Relaxed structures: YRh3B2

In YRh3B2, one B atom in 12 was replaced by C, Al or Ga. All runs used one cell of 36 atoms, in which the atoms and the lattice relaxed.

YRh3B2 (P6/mmm), relaxed in HSE06:
{"group": "P6/mmm", "cell": {"a": 5.403, "c": 3.06}, "sites": [["B", "2c", "1/3", "2/3", 0], ["Rh", "3g", 0, 0.5, 0.5], ["Y", "1a", 0, 0, 0]]}

YRh3B2 (P6/mmm), relaxed in HSE12s:
{"group": "P6/mmm", "cell": {"a": 5.399, "c": 3.042}, "sites": [["B", "2c", "1/3", "2/3", 0], ["Rh", "3g", 0, 0.5, 0.5], ["Y", "1a", 0, 0, 0]]}

C substituting for B in YRh3B2 (P6/mmm), 1 in 12, relaxed in r2SCAN:
{"group": "R32", "cell": {"a": 9.298, "c": 18.824}, "sites": [["B", "3a", 0, 0, 0], ["B", "6c", 0, 0, 0.1659], ["B", "6c", 0, 0, 0.3343], ["B", "9d", 0, 0.337, 0], ["B", "9e", 0, 0.339, 0.5], ["C", "3b", 0, 0, 0.5], ["Rh", "18f", 0.0002, 0.1674, 0.0819], ["Rh", "18f", 0.0009, 0.1659, 0.4201], ["Rh", "18f", 0.001, 0.1668, 0.2503], ["Y", "9d", 0, 0.6637, 0], ["Y", "9e", 0, 0.6609, 0.5]]}

C substituting for B in YRh3B2 (P6/mmm), 1 in 12, relaxed in PBEsol:
{"group": "R32", "cell": {"a": 9.24, "c": 18.733}, "sites": [["B", "3a", 0, 0, 0], ["B", "6c", 0, 0, 0.1658], ["B", "6c", 0, 0, 0.3348], ["B", "9d", 0, 0.3375, 0], ["B", "9e", 0, 0.3401, 0.5], ["C", "3b", 0, 0, 0.5], ["Rh", "18f", 0.0001, 0.1674, 0.0818], ["Rh", "18f", 0.0009, 0.166, 0.4205], ["Rh", "18f", 0.001, 0.1666, 0.2505], ["Y", "9d", 0, 0.6635, 0], ["Y", "9e", 0, 0.6606, 0.5]]}

C substituting for B in YRh3B2 (P6/mmm), 1 in 12, relaxed in HSE06:
{"group": "R32", "cell": {"a": 9.301, "c": 18.547}, "sites": [["B", "3a", 0, 0, 0], ["B", "6c", 0, 0, 0.166], ["B", "6c", 0, 0, 0.334], ["B", "9d", 0, 0.3367, 0], ["B", "9e", 0, 0.338, 0.5], ["C", "3b", 0, 0, 0.5], ["Rh", "18f", 0.0005, 0.1676, 0.082], ["Rh", "18f", 0.0008, 0.1653, 0.42], ["Rh", "18f", 0.0013, 0.167, 0.2501], ["Y", "9d", 0, 0.6636, 0], ["Y", "9e", 0, 0.6612, 0.5]]}

Al substituting for B in YRh3B2 (P6/mmm), 1 in 12, relaxed in r2SCAN:
{"group": "R32", "cell": {"a": 9.336, "c": 19.1}, "sites": [["Al", "3b", 0, 0, 0.5], ["B", "3a", 0, 0, 0], ["B", "6c", 0, 0, 0.1697], ["B", "6c", 0, 0, 0.3236], ["B", "9d", 0, 0.3123, 0], ["B", "9e", 0, 0.2928, 0.5], ["Rh", "18f", 0.0004, 0.1699, 0.5992], ["Rh", "18f", 0.0006, 0.1705, 0.7537], ["Rh", "18f", 0.0041, 0.168, 0.0888], ["Y", "9d", 0, 0.6804, 0], ["Y", "9e", 0, 0.6646, 0.5]]}

Al substituting for B in YRh3B2 (P6/mmm), 1 in 12, relaxed in PBEsol:
{"group": "R32", "cell": {"a": 9.278, "c": 19.012}, "sites": [["Al", "3b", 0, 0, 0.5], ["B", "3a", 0, 0, 0], ["B", "6c", 0, 0, 0.1702], ["B", "6c", 0, 0, 0.3236], ["B", "9d", 0, 0.3095, 0], ["B", "9e", 0, 0.2938, 0.5], ["Rh", "18f", 0.0002, 0.1699, 0.5995], ["Rh", "18f", 0.0008, 0.171, 0.7535], ["Rh", "18f", 0.0043, 0.1681, 0.0895], ["Y", "9d", 0, 0.681, 0], ["Y", "9e", 0, 0.6653, 0.5]]}

Al substituting for B in YRh3B2 (P6/mmm), 1 in 12, relaxed in HSE06 (doubtful: this method may have relaxed the cell to another structure than the given one):
{"group": "R32", "cell": {"a": 9.372, "c": 18.728}, "sites": [["Al", "3b", 0, 0, 0.5], ["B", "3a", 0, 0, 0], ["B", "6c", 0, 0, 0.1647], ["B", "6c", 0, 0, 0.3208], ["B", "9d", 0, 0.3262, 0], ["B", "9e", 0, 0.2838, 0.5], ["Rh", "18f", 0.0005, 0.1685, 0.3998], ["Rh", "18f", 0.0022, 0.1708, 0.242], ["Rh", "18f", 0.0046, 0.1695, 0.0824], ["Y", "9d", 0, 0.6719, 0], ["Y", "9e", 0, 0.6616, 0.5]]}

Ga substituting for B in YRh3B2 (P6/mmm), 1 in 12, relaxed in r2SCAN:
{"group": "R32", "cell": {"a": 9.338, "c": 19.121}, "sites": [["B", "3a", 0, 0, 0], ["B", "6c", 0, 0, 0.1706], ["B", "6c", 0, 0, 0.3248], ["B", "9d", 0, 0.3105, 0], ["B", "9e", 0, 0.3032, 0.5], ["Ga", "3b", 0, 0, 0.5], ["Rh", "18f", 0.0012, 0.1705, 0.753], ["Rh", "18f", 0.0013, 0.171, 0.5992], ["Rh", "18f", 0.0035, 0.1672, 0.0898], ["Y", "9d", 0, 0.6821, 0], ["Y", "9e", 0, 0.6686, 0.5]]}

Ga substituting for B in YRh3B2 (P6/mmm), 1 in 12, relaxed in PBEsol:
{"group": "R32", "cell": {"a": 9.28, "c": 19.025}, "sites": [["B", "3a", 0, 0, 0], ["B", "6c", 0, 0, 0.171], ["B", "6c", 0, 0, 0.3245], ["B", "9d", 0, 0.308, 0], ["B", "9e", 0, 0.3022, 0.5], ["Ga", "3b", 0, 0, 0.5], ["Rh", "18f", 0.0011, 0.1709, 0.5994], ["Rh", "18f", 0.0014, 0.171, 0.7529], ["Rh", "18f", 0.0038, 0.1673, 0.0903], ["Y", "9d", 0, 0.6824, 0], ["Y", "9e", 0, 0.6689, 0.5]]}

Ga substituting for B in YRh3B2 (P6/mmm), 1 in 12, relaxed in HSE06:
{"group": "R32", "cell": {"a": 9.317, "c": 18.963}, "sites": [["B", "3a", 0, 0, 0], ["B", "6c", 0, 0, 0.1702], ["B", "6c", 0, 0, 0.3241], ["B", "9d", 0, 0.3119, 0], ["B", "9e", 0, 0.3006, 0.5], ["Ga", "3b", 0, 0, 0.5], ["Rh", "18f", 0.0013, 0.171, 0.5999], ["Rh", "18f", 0.0013, 0.1706, 0.7537], ["Rh", "18f", 0.0037, 0.1673, 0.0895], ["Y", "9d", 0, 0.6821, 0], ["Y", "9e", 0, 0.6678, 0.5]]}

Ga substituting for B in YRh3B2 (P6/mmm), 1 in 12, relaxed in HSE12s (doubtful: this method may have relaxed the cell to another structure than the given one):
{"group": "R32", "cell": {"a": 9.361, "c": 18.662}, "sites": [["B", "3a", 0, 0, 0], ["B", "6c", 0, 0, 0.1647], ["B", "6c", 0, 0, 0.3218], ["B", "9d", 0, 0.3268, 0], ["B", "9e", 0, 0.2923, 0.5], ["Ga", "3b", 0, 0, 0.5], ["Rh", "18f", 0.0002, 0.169, 0.3997], ["Rh", "18f", 0.0019, 0.1702, 0.242], ["Rh", "18f", 0.0041, 0.1692, 0.0824], ["Y", "9d", 0, 0.6717, 0], ["Y", "9e", 0, 0.6639, 0.5]]}
